Trigonal TaNbTi2C2 from first principles

TaNbTi2C2 was derived from TaNbMo2C2 (P3m1; itself made from Nb2C by substitution) by replacing Mo by Ti.

How was it computed?
Our DFT code relaxed the cell in r2SCAN, with our DFT code's soft PAW datasets, plane waves to 500 eV, Gaussian smearing of 0.1 eV. A copy was also relaxed with PBEsol (our DFT code).

Computing times, on virtual CPUs of a shared AMD EPYC server
Method | k-points | One run
r2SCAN (our DFT code) | 13×13×4 | 48 s on 1 CPU
PBEsol (our DFT code) | 13×13×4 | 28 s on 1 CPU
r2SCAN-L (VASP) | 13×13×4 | not given
TPSS (VASP) | 13×13×4 | not given
HSE06 (our DFT code) | 11×11×3 | 94 s on 2 CPUs
HSEsol (our DFT code) | 11×11×3 | 95 s on 2 CPUs
One run is the wall time to compute the 6-atom cell from scratch, at fixed geometry with those k-points, plus any analysis of its bands, orbitals and charges, which differs between methods.

The formation energy's elemental references include diamond-cubic C. The plasma energy is the unscreened one, from the bands' slopes on the Fermi surface, which was sampled on a fine grid of its own, and not on the k-mesh. It is not the plasmon's energy, which is shifted by transitions between bands. Among metals that have been measured, Drude fits to optical data mostly come within 10% of such values for simple and noble metals. They are up to about 40% lower for transition metals and their compounds, and lower still for strongly correlated ones. The mean over directions is a root mean square. Spin-orbit coupling can matter with Ta: in tests on metals with 5d elements, it lowered the plasma energy by 5% typically and 17% at most. The product ρλ of resistivity and mean free path follows from the Fermi surface alone, which was sampled on a fine grid of its own, and not on the k-mesh. It assumes one mean free path λ for all electrons, and gives neither ρ nor λ by itself. The smaller it is, the less resistivity a thin film's or wire's surfaces add. As a guide to real films it is rough: among metals that have been measured, fits to resistivity against thickness match it for some, and are larger for most, at times tenfold. The mean over directions is a harmonic one. Spin-orbit coupling can matter with Ta: in tests on W and Pt, it raised ρλ by 10 to 25%.

Where are the atoms?
The crystal is trigonal (P3m1). Its primitive cell in extended XYZ format, in Å:
6
Lattice="3.0787 0 0 -1.5393 2.6662 0 0 0 9.8466" pbc="T T T"
C 0 1.777 0.017
C 0 1.777 4.959
Nb 0 0 3.687
Ti 1.539 0.889 1.208
Ti 1.539 0.889 6.142
Ta 0 0 8.605

What does the calculation predict?
Method | Formation energy (eV/atom) | Volume per atom (Å³) | Drude plasma energy (mean over directions), in eV | Resistivity times mean free path, ρλ (mean over directions), in 10⁻¹⁶ Ω m²
r2SCAN | −0.695 | 13.47 | 4.08 | 9.0
PBEsol | −0.625 | 13.17 | 4.06 | 8.7

It has no band gap in r2SCAN. It has none in HSE06 or HSEsol either.

What is known of its stability?
At 0 K, PBEsol finds it unstable, with imaginary vibration at the zone centre (down to 84i cm⁻¹).